Relaxed structures: YRh2Sn

Films of YRh2Sn with (100) faces were cut to different thicknesses. Each has the bulk's composition, and bare surfaces. Indices refer to the conventional cell of the ordered crystal (I4/mmm). On the cubic axes of the simpler crystal in which Y and Sn aren't told apart, (100) is of the type {110}. The in-plane lattice was held at the bulk's, and all atoms relaxed.

The (100) surface of YRh2Sn (I4/mmm), 4.5 Å film, relaxed in r2SCAN:
8
Lattice="4.4968 0 0 0 7.1211 0 0 0 15.2256" pbc="T T F"
Y 2.248 3.561 6.278
Sn 2.248 0 6.474
Rh 0 1.46 6.766
Rh 0 5.662 6.766
Rh 2.248 2.101 8.46
Rh 2.248 5.02 8.46
Sn 0 3.561 8.752
Y 0 0 8.948

The (100) surface of YRh2Sn (I4/mmm), 4.5 Å film, relaxed in PBEsol:
8
Lattice="4.4539 0 0 0 7.0976 0 0 0 15.2256" pbc="T T F"
Y 2.227 3.549 6.277
Sn 2.227 0 6.478
Rh 0 1.46 6.774
Rh 0 5.638 6.774
Rh 2.227 2.089 8.452
Rh 2.227 5.008 8.452
Sn 0 3.549 8.747
Y 0 0 8.948

The (100) surface of YRh2Sn (I4/mmm), 6.7 Å film, relaxed in r2SCAN:
12
Lattice="4.4968 0 0 0 7.1211 0 0 0 17.4512" pbc="T T F"
Y 2.248 3.561 6.318
Sn 2.248 0 6.359
Rh 0 1.677 6.693
Rh 0 5.444 6.693
Y 0 0 8.726
Rh 2.248 1.949 8.726
Sn 0 3.561 8.726
Rh 2.248 5.172 8.726
Rh 0 1.677 10.758
Rh 0 5.444 10.758
Sn 2.248 0 11.092
Y 2.248 3.561 11.133

The (100) surface of YRh2Sn (I4/mmm), 6.7 Å film, relaxed in PBEsol:
12
Lattice="4.4539 0 0 0 7.0976 0 0 0 17.4512" pbc="T T F"
Y 2.227 3.549 6.328
Sn 2.227 0 6.382
Rh 0 1.679 6.711
Rh 0 5.419 6.711
Y 0 0 8.726
Rh 2.227 1.94 8.726
Sn 0 3.549 8.726
Rh 2.227 5.158 8.726
Rh 0 1.679 10.74
Rh 0 5.419 10.74
Sn 2.227 0 11.07
Y 2.227 3.549 11.123

The (100) surface of YRh2Sn (I4/mmm), 8.9 Å film, relaxed in r2SCAN:
16
Lattice="4.4968 0 0 0 7.1211 0 0 0 19.6768" pbc="T T F"
Y 2.248 3.561 6.247
Sn 2.248 0 6.326
Rh 0 1.575 6.643
Rh 0 5.546 6.643
Sn 0 3.561 8.543
Rh 2.248 1.89 8.591
Rh 2.248 5.232 8.591
Y 0 0 8.8
Y 2.248 3.561 10.877
Sn 2.248 0 11.133
Rh 0 1.671 11.086
Rh 0 5.45 11.086
Rh 2.248 1.986 13.034
Rh 2.248 5.135 13.034
Y 0 0 13.43
Sn 0 3.561 13.351

The (100) surface of YRh2Sn (I4/mmm), 8.9 Å film, relaxed in PBEsol:
16
Lattice="4.4539 0 0 0 7.0976 0 0 0 19.6768" pbc="T T F"
Y 2.227 3.549 6.287
Sn 2.227 0 6.36
Rh 0 1.587 6.677
Rh 0 5.511 6.677
Rh 2.227 1.867 8.622
Sn 0 3.549 8.584
Rh 2.227 5.23 8.622
Y 0 0 8.804
Y 2.227 3.549 10.873
Sn 2.227 0 11.093
Rh 0 1.681 11.054
Rh 0 5.416 11.054
Rh 2.227 1.962 13
Rh 2.227 5.135 13
Sn 0 3.549 13.316
Y 0 0 13.389

The (100) surface of YRh2Sn (I4/mmm), 11.1 Å film, relaxed in r2SCAN:
20
Lattice="4.4968 0 0 0 7.1211 0 0 0 21.9025" pbc="T T F"
Sn 2.248 0 6.327
Y 2.248 3.561 6.262
Rh 0 1.605 6.652
Rh 0 5.516 6.652
Sn 0 3.561 8.581
Rh 2.248 1.89 8.654
Rh 2.248 5.231 8.654
Y 0 0 8.769
Sn 2.248 0 10.951
Rh 0 1.863 10.951
Y 2.248 3.561 10.951
Rh 0 5.258 10.951
Y 0 0 13.133
Rh 2.248 1.89 13.249
Rh 2.248 5.231 13.249
Sn 0 3.561 13.321
Rh 0 1.605 15.251
Rh 0 5.516 15.251
Sn 2.248 0 15.576
Y 2.248 3.561 15.641

The (100) surface of YRh2Sn (I4/mmm), 11.1 Å film, relaxed in PBEsol:
20
Lattice="4.4539 0 0 0 7.0976 0 0 0 21.9025" pbc="T T F"
Y 2.227 3.549 6.3
Sn 2.227 0 6.377
Rh 0 1.608 6.693
Rh 0 5.49 6.693
Sn 0 3.549 8.613
Rh 2.227 1.878 8.677
Rh 2.227 5.219 8.677
Y 0 0 8.791
Sn 2.227 0 10.951
Rh 0 1.856 10.951
Y 2.227 3.549 10.951
Rh 0 5.242 10.951
Y 0 0 13.111
Rh 2.227 1.878 13.225
Rh 2.227 5.219 13.225
Sn 0 3.549 13.289
Rh 0 1.608 15.21
Rh 0 5.49 15.21
Sn 2.227 0 15.525
Y 2.227 3.549 15.602
